TiNbCo4Al2 (R-3m)

This crystal was modelled from TiNbRu4Al2 (R-3m; itself made from NbRu2Al by substitution) by replacing Ru by Co.

Method
The DFT code relaxed the cell in PBE, with the DFT code's soft PAW datasets, plane waves to 420 eV, Gaussian smearing of 0.1 eV. That geometry also served for r2SCAN. A copy was also relaxed with the machine-learned potential PET-OMat-S.

Computing times, on virtual CPUs of a shared Intel Xeon (Granite Rapids) server
Method | k-points | One run
PBE | 11×11×11 | 1.9 min on 4 CPUs
r2SCAN | 11×11×11 | 2.4 min on 4 CPUs
PET-OMat-S | n/a | under 1 s on 1 CPU
One run is the wall time to compute the 8-atom cell from scratch, at fixed geometry with those k-points, plus any analysis of its bands, orbitals and charges, which differs between methods.

The density of states is a broadened average over interpolated bands, and can be 20% or more from the value at the Fermi level itself. The spins were started parallel, and another order may lie lower.

Structure
The crystal is trigonal (R-3m). Its primitive cell in extended XYZ format, in Å:
8
Lattice="2.086 3.6131 0 2.086 -3.6131 0 2.086 -1.2044 -6.8172" pbc="T T T"
Al 2.086 -1.204 -1.732
Al 4.172 0 -5.085
Ti 2.086 1.204 -3.409
Nb 0 0 0
Co 2.086 1.204 -0.863
Co 4.172 -2.409 -5.954
Co 2.086 -1.204 -4.255
Co 4.172 0 -2.562

Properties
Formation energy (eV/atom): PBE gives −0.524, PET-OMat-S gives −0.524
Spin moment per atom (μB): PBE gives 0.37, r2SCAN gives 0.38
Volume per atom (Å³): PBE gives 12.85, PET-OMat-S gives 12.85
Bulk modulus (GPa): PET-OMat-S gives 179
Density of states at E_F (states/eV per atom): PBE gives 0.44, r2SCAN gives 0.36

It has no band gap in PBE.

Stability
At 0 K, PET-OMat-S finds no imaginary vibration in a supercell of 32 atoms.